Relaxed structures: Al3B3P4As2

In Al3B3P4As2, every P atom was replaced by N or Sb. Each began in the structure of Al3B3P4As2, and the atoms and the lattice relaxed within its symmetry.

Al3B3P4As2 (P3m1), relaxed in PBEsol (our DFT code):
{"group": "P3m1", "cell": {"a": 3.56, "c": 18.06}, "sites": [["Al", "1a", 0, 0, 0.3235], ["Al", "1a", 0, 0, 0.8459], ["Al", "1c", "2/3", "1/3", 0.6624], ["As", "1a", 0, 0, 0.1872], ["As", "1b", "1/3", "2/3", 0.3839], ["B", "1b", "1/3", "2/3", 0.0088], ["B", "1b", "1/3", "2/3", 0.4986], ["B", "1c", "2/3", "1/3", 0.1502], ["P", "1a", 0, 0, 0.7164], ["P", "1b", "1/3", "2/3", 0.8999], ["P", "1c", "2/3", "1/3", 0.0423], ["P", "1c", "2/3", "1/3", 0.531]]}

Al3B3P4As2 (P3m1), relaxed in MS2 (VASP):
{"group": "P3m1", "cell": {"a": 3.571, "c": 18.009}, "sites": [["Al", "1a", 0, 0, 0.3242], ["Al", "1a", 0, 0, 0.846], ["Al", "1c", "2/3", "1/3", 0.6632], ["As", "1a", 0, 0, 0.1876], ["As", "1b", "1/3", "2/3", 0.3834], ["B", "1b", "1/3", "2/3", 0.0081], ["B", "1b", "1/3", "2/3", 0.4987], ["B", "1c", "2/3", "1/3", 0.15], ["P", "1a", 0, 0, 0.7161], ["P", "1b", "1/3", "2/3", 0.8987], ["P", "1c", "2/3", "1/3", 0.0421], ["P", "1c", "2/3", "1/3", 0.5317]]}

Al3B3P4As2 (P3m1), relaxed in HISS (our DFT code):
{"group": "P3m1", "cell": {"a": 3.559, "c": 17.966}, "sites": [["Al", "1a", 0, 0, 0.3243], ["Al", "1a", 0, 0, 0.846], ["Al", "1c", "2/3", "1/3", 0.6628], ["As", "1a", 0, 0, 0.1878], ["As", "1b", "1/3", "2/3", 0.3832], ["B", "1b", "1/3", "2/3", 0.0085], ["B", "1b", "1/3", "2/3", 0.4982], ["B", "1c", "2/3", "1/3", 0.1506], ["P", "1a", 0, 0, 0.716], ["P", "1b", "1/3", "2/3", 0.899], ["P", "1c", "2/3", "1/3", 0.0424], ["P", "1c", "2/3", "1/3", 0.5312]]}

Al3B3P4As2 (P3m1), relaxed in HSE06 (our DFT code):
{"group": "P3m1", "cell": {"a": 3.571, "c": 18.038}, "sites": [["Al", "1a", 0, 0, 0.3241], ["Al", "1a", 0, 0, 0.846], ["Al", "1c", "2/3", "1/3", 0.6628], ["As", "1a", 0, 0, 0.1876], ["As", "1b", "1/3", "2/3", 0.3834], ["B", "1b", "1/3", "2/3", 0.0085], ["B", "1b", "1/3", "2/3", 0.4984], ["B", "1c", "2/3", "1/3", 0.1504], ["P", "1a", 0, 0, 0.7161], ["P", "1b", "1/3", "2/3", 0.8992], ["P", "1c", "2/3", "1/3", 0.0423], ["P", "1c", "2/3", "1/3", 0.5312]]}

Al3B3N4As2 (P3m1), unstable to distortion according to a learned potential, relaxed in r2SCAN (our DFT code):
{"group": "P3m1", "cell": {"a": 2.913, "c": 18.175}, "sites": [["Al", "1a", 0, 0, 0.2811], ["Al", "1a", 0, 0, 0.8434], ["Al", "1c", "2/3", "1/3", 0.7019], ["As", "1a", 0, 0, 0.1365], ["As", "1b", "1/3", "2/3", 0.4539], ["B", "1b", "1/3", "2/3", 0.571], ["B", "1b", "1/3", "2/3", 0.9656], ["B", "1c", "2/3", "1/3", 0.079], ["N", "1a", 0, 0, 0.7415], ["N", "1b", "1/3", "2/3", 0.8824], ["N", "1c", "2/3", "1/3", 0.5985], ["N", "1c", "2/3", "1/3", 0.9954]]}

Al3B3N4As2 (P3m1), unstable to distortion according to a learned potential, relaxed in PBEsol (our DFT code):
{"group": "P3m1", "cell": {"a": 2.9, "c": 17.827}, "sites": [["Al", "1a", 0, 0, 0.2923], ["Al", "1a", 0, 0, 0.8429], ["Al", "1c", "2/3", "1/3", 0.6978], ["As", "1a", 0, 0, 0.1434], ["As", "1b", "1/3", "2/3", 0.4447], ["B", "1b", "1/3", "2/3", 0.5651], ["B", "1b", "1/3", "2/3", 0.9684], ["B", "1c", "2/3", "1/3", 0.0833], ["N", "1a", 0, 0, 0.7387], ["N", "1b", "1/3", "2/3", 0.8835], ["N", "1c", "2/3", "1/3", 0.5916], ["N", "1c", "2/3", "1/3", 0.9982]]}

Al3B3N4As2 (P3m1), unstable to distortion according to a learned potential, relaxed in HSE06 (our DFT code):
{"group": "P3m1", "cell": {"a": 2.898, "c": 17.937}, "sites": [["Al", "1a", 0, 0, 0.2946], ["Al", "1a", 0, 0, 0.8424], ["Al", "1c", "2/3", "1/3", 0.6988], ["As", "1a", 0, 0, 0.141], ["As", "1b", "1/3", "2/3", 0.4482], ["B", "1b", "1/3", "2/3", 0.5669], ["B", "1b", "1/3", "2/3", 0.9664], ["B", "1c", "2/3", "1/3", 0.0802], ["N", "1a", 0, 0, 0.7392], ["N", "1b", "1/3", "2/3", 0.8822], ["N", "1c", "2/3", "1/3", 0.594], ["N", "1c", "2/3", "1/3", 0.9961]]}

Al3B3Sb4As2 (P3m1), relaxed in PBEsol (our DFT code):
{"group": "P3m1", "cell": {"a": 3.887, "c": 19.674}, "sites": [["Al", "1a", 0, 0, 0.3262], ["Al", "1a", 0, 0, 0.8442], ["Al", "1c", "2/3", "1/3", 0.6503], ["As", "1a", 0, 0, 0.2011], ["As", "1b", "1/3", "2/3", 0.3721], ["B", "1b", "1/3", "2/3", 0.0205], ["B", "1b", "1/3", "2/3", 0.478], ["B", "1c", "2/3", "1/3", 0.1708], ["Sb", "1a", 0, 0, 0.7113], ["Sb", "1b", "1/3", "2/3", 0.9048], ["Sb", "1c", "2/3", "1/3", 0.0558], ["Sb", "1c", "2/3", "1/3", 0.5149]]}

Al3B3Sb4As2 (P3m1), relaxed in MS2 (VASP):
{"group": "P3m1", "cell": {"a": 3.906, "c": 19.656}, "sites": [["Al", "1a", 0, 0, 0.327], ["Al", "1a", 0, 0, 0.8446], ["Al", "1c", "2/3", "1/3", 0.6512], ["As", "1a", 0, 0, 0.2017], ["As", "1b", "1/3", "2/3", 0.372], ["B", "1b", "1/3", "2/3", 0.02], ["B", "1b", "1/3", "2/3", 0.4782], ["B", "1c", "2/3", "1/3", 0.1702], ["Sb", "1a", 0, 0, 0.711], ["Sb", "1b", "1/3", "2/3", 0.9038], ["Sb", "1c", "2/3", "1/3", 0.055], ["Sb", "1c", "2/3", "1/3", 0.5154]]}

Al3B3Sb4As2 (P3m1), relaxed in HISS (our DFT code):
{"group": "P3m1", "cell": {"a": 3.889, "c": 19.563}, "sites": [["Al", "1a", 0, 0, 0.327], ["Al", "1a", 0, 0, 0.8445], ["Al", "1c", "2/3", "1/3", 0.6517], ["As", "1a", 0, 0, 0.2016], ["As", "1b", "1/3", "2/3", 0.3722], ["B", "1b", "1/3", "2/3", 0.0194], ["B", "1b", "1/3", "2/3", 0.4786], ["B", "1c", "2/3", "1/3", 0.1699], ["Sb", "1a", 0, 0, 0.711], ["Sb", "1b", "1/3", "2/3", 0.9033], ["Sb", "1c", "2/3", "1/3", 0.0548], ["Sb", "1c", "2/3", "1/3", 0.5159]]}

Al3B3Sb4As2 (P3m1), relaxed in HSE06 (our DFT code):
{"group": "P3m1", "cell": {"a": 3.905, "c": 19.643}, "sites": [["Al", "1a", 0, 0, 0.327], ["Al", "1a", 0, 0, 0.8445], ["Al", "1c", "2/3", "1/3", 0.6516], ["As", "1a", 0, 0, 0.2014], ["As", "1b", "1/3", "2/3", 0.3723], ["B", "1b", "1/3", "2/3", 0.0195], ["B", "1b", "1/3", "2/3", 0.4786], ["B", "1c", "2/3", "1/3", 0.17], ["Sb", "1a", 0, 0, 0.711], ["Sb", "1b", "1/3", "2/3", 0.9034], ["Sb", "1c", "2/3", "1/3", 0.0548], ["Sb", "1c", "2/3", "1/3", 0.5158]]}

Al3B3Sb4As2 (P3m1), relaxed in LDA (CP2K):
{"group": "P3m1", "cell": {"a": 3.868, "c": 19.446}, "sites": [["Al", "1a", 0, 0, 0.3268], ["Al", "1a", 0, 0, 0.8443], ["Al", "1c", "2/3", "1/3", 0.6514], ["As", "1a", 0, 0, 0.2013], ["As", "1b", "1/3", "2/3", 0.3721], ["B", "1b", "1/3", "2/3", 0.0196], ["B", "1b", "1/3", "2/3", 0.4788], ["B", "1c", "2/3", "1/3", 0.1705], ["Sb", "1a", 0, 0, 0.7108], ["Sb", "1b", "1/3", "2/3", 0.9032], ["Sb", "1c", "2/3", "1/3", 0.0553], ["Sb", "1c", "2/3", "1/3", 0.5159]]}
